Relaxed structures: HfCo6Ge6

In HfCo6Ge6, every Co atom was replaced by Ni, Pd, Ir or Pt. Each began in the structure of HfCo6Ge6, and the atoms and the lattice relaxed within its symmetry.

HfCo6Ge6 (P6/mmm), unstable to distortion according to a learned potential, relaxed in r2SCAN:
{"group": "P6/mmm", "cell": {"a": 5.008, "c": 7.68}, "sites": [["Co", "6i", 0, 0.5, 0.2498], ["Ge", "2c", "1/3", "2/3", 0], ["Ge", "2d", "1/3", "2/3", 0.5], ["Ge", "2e", 0, 0, 0.3399], ["Hf", "1a", 0, 0, 0]]}

HfPd6Ge6 (P6/mmm), unstable to distortion according to a learned potential, relaxed in PBEsol:
{"group": "P6/mmm", "cell": {"a": 5.471, "c": 7.994}, "sites": [["Ge", "2c", "1/3", "2/3", 0], ["Ge", "2d", "1/3", "2/3", 0.5], ["Ge", "2e", 0, 0, 0.3403], ["Hf", "1a", 0, 0, 0], ["Pd", "6i", 0, 0.5, 0.2492]]}

HfIr6Ge6 (P6/mmm), unstable to distortion according to a learned potential, relaxed in PBEsol:
{"group": "P6/mmm", "cell": {"a": 5.462, "c": 7.843}, "sites": [["Ge", "2c", "1/3", "2/3", 0], ["Ge", "2d", "1/3", "2/3", 0.5], ["Ge", "2e", 0, 0, 0.3373], ["Hf", "1a", 0, 0, 0], ["Ir", "6i", 0, 0.5, 0.2489]]}

HfPt6Ge6 (P6/mmm), unstable to distortion according to a learned potential, relaxed in PBEsol:
{"group": "P6/mmm", "cell": {"a": 5.561, "c": 7.998}, "sites": [["Ge", "2c", "1/3", "2/3", 0], ["Ge", "2d", "1/3", "2/3", 0.5], ["Ge", "2e", 0, 0, 0.3396], ["Hf", "1a", 0, 0, 0], ["Pt", "6i", 0, 0.5, 0.2475]]}

HfPt6Ge6 (P6/mmm), held on the lattice of HfCo6Ge6, relaxed in r2SCAN:
{"group": "P6/mmm", "cell": {"a": 5.008, "c": 7.68}, "sites": [["Ge", "2c", "1/3", "2/3", 0], ["Ge", "2d", "1/3", "2/3", 0.5], ["Ge", "2e", 0, 0, 0.3472], ["Hf", "1a", 0, 0, 0], ["Pt", "6i", 0, 0.5, 0.2503]]}

HfPt6Ge6 (P6/mmm), held on the lattice of HfCo6Ge6, relaxed in PBEsol:
{"group": "P6/mmm", "cell": {"a": 4.981, "c": 7.684}, "sites": [["Ge", "2c", "1/3", "2/3", 0], ["Ge", "2d", "1/3", "2/3", 0.5], ["Ge", "2e", 0, 0, 0.348], ["Hf", "1a", 0, 0, 0], ["Pt", "6i", 0, 0.5, 0.2494]]}
